Computed properties of HfWO5 (Pmma)

This crystal was derived from SnWO5 (Pmm2; itself made from Ta2O5 by substitution) by replacing Sn by Hf.

How was it computed?
PBEsol: plane-wave DFT (VASP), gave the structure
HSE06@PBE: hybrid DFT (GPAW), at the PBEsol geometry
CHGNet 0.3.0: machine-learned potential, relaxed for itself
mBJ: DFT with a model potential (VASP), at the PBEsol geometry

Computing times, on virtual CPUs of a shared server
Method | k-points | One run
PBEsol (VASP) | 9×5×5 | not given
mBJ (VASP) | 9×5×5 | not given
HSE06@PBE (GPAW) | 5×3×3 | 5.7 min on 8 CPUs
CHGNet 0.3.0 | n/a | under 1 s on 1 CPU
One run is the wall time to compute the 14-atom cell from scratch, at fixed geometry with those k-points, plus any analysis of its bands, orbitals and charges, which differs between methods.

Spin-orbit coupling is left out of the properties listed below, though the crystal holds W.

Where are the atoms?
data_HfWO5
_symmetry_space_group_name_H-M 'Pmma'
_symmetry_Int_Tables_number 51
_cell_length_a 7.364
_cell_length_b 3.822
_cell_length_c 6.211
_cell_angle_alpha 90
_cell_angle_beta 90
_cell_angle_gamma 90
loop_
_atom_site_label
_atom_site_fract_x
_atom_site_fract_y
_atom_site_fract_z
O1 0 0.5 0.5
O2 0.75 0.5 0.1008
O3 0.0553 0 0.2023
O4 0.25 0 0.5849
Hf1 0.75 0 0.0385
W1 0 0 0.5

Hf has 7 O at 1.95 to 2.47 Å; W has 6 O at 1.89 to 1.92 Å.

What does the calculation predict?
Property | Method and value
Band gap (eV) | PBEsol gives 0.16, HSE06@PBE gives 1.82, mBJ gives 0.74
Formation energy (eV/atom) | PBEsol gives −2.723
Volume per atom (Å³) | PBEsol gives 12.49, CHGNet 0.3.0 gives 13.04
Bulk modulus (GPa) | CHGNet 0.3.0 gives 198

The PBEsol gap is so narrow that the bands may be crossed or inverted.

What is known of its stability?
At 0 K, CHGNet 0.3.0 finds it unstable, with imaginary vibration at the zone centre (down to 34i cm⁻¹).